Relaxed structures: SrCaTi2O6

In SrCaTi2O6, every Ti atom was replaced by Zr or Hf. Each began in the structure of SrCaTi2O6, and the atoms and the lattice relaxed within its symmetry.

SrCaZr2O6 (P4/mmm), unstable to distortion according to a learned potential, relaxed in PBEsol (GPAW):
{"group": "P4/mmm", "cell": {"a": 4.108, "c": 8.214}, "sites": [["Ca", "1a", 0, 0, 0], ["O", "1c", 0.5, 0.5, 0], ["O", "1d", 0.5, 0.5, 0.5], ["O", "4i", 0, 0.5, 0.2461], ["Sr", "1b", 0, 0, 0.5], ["Zr", "2h", 0.5, 0.5, 0.2479]]}

SrCaHf2O6 (P4/mmm), unstable to distortion according to a learned potential, relaxed in PBEsol (GPAW):
{"group": "P4/mmm", "cell": {"a": 4.099, "c": 8.197}, "sites": [["Ca", "1a", 0, 0, 0], ["Hf", "2h", 0.5, 0.5, 0.2481], ["O", "1c", 0.5, 0.5, 0], ["O", "1d", 0.5, 0.5, 0.5], ["O", "4i", 0, 0.5, 0.2466], ["Sr", "1b", 0, 0, 0.5]]}

SrCaZr2O6 (P4/mmm), held on the lattice of SrCaTi2O6, relaxed in PBEsol (GPAW):
{"group": "P4/mmm", "cell": {"a": 3.874, "c": 7.745}, "sites": [["Ca", "1a", 0, 0, 0], ["O", "1c", 0.5, 0.5, 0], ["O", "1d", 0.5, 0.5, 0.5], ["O", "4i", 0, 0.5, 0.2426], ["Sr", "1b", 0, 0, 0.5], ["Zr", "2h", 0.5, 0.5, 0.2482]]}
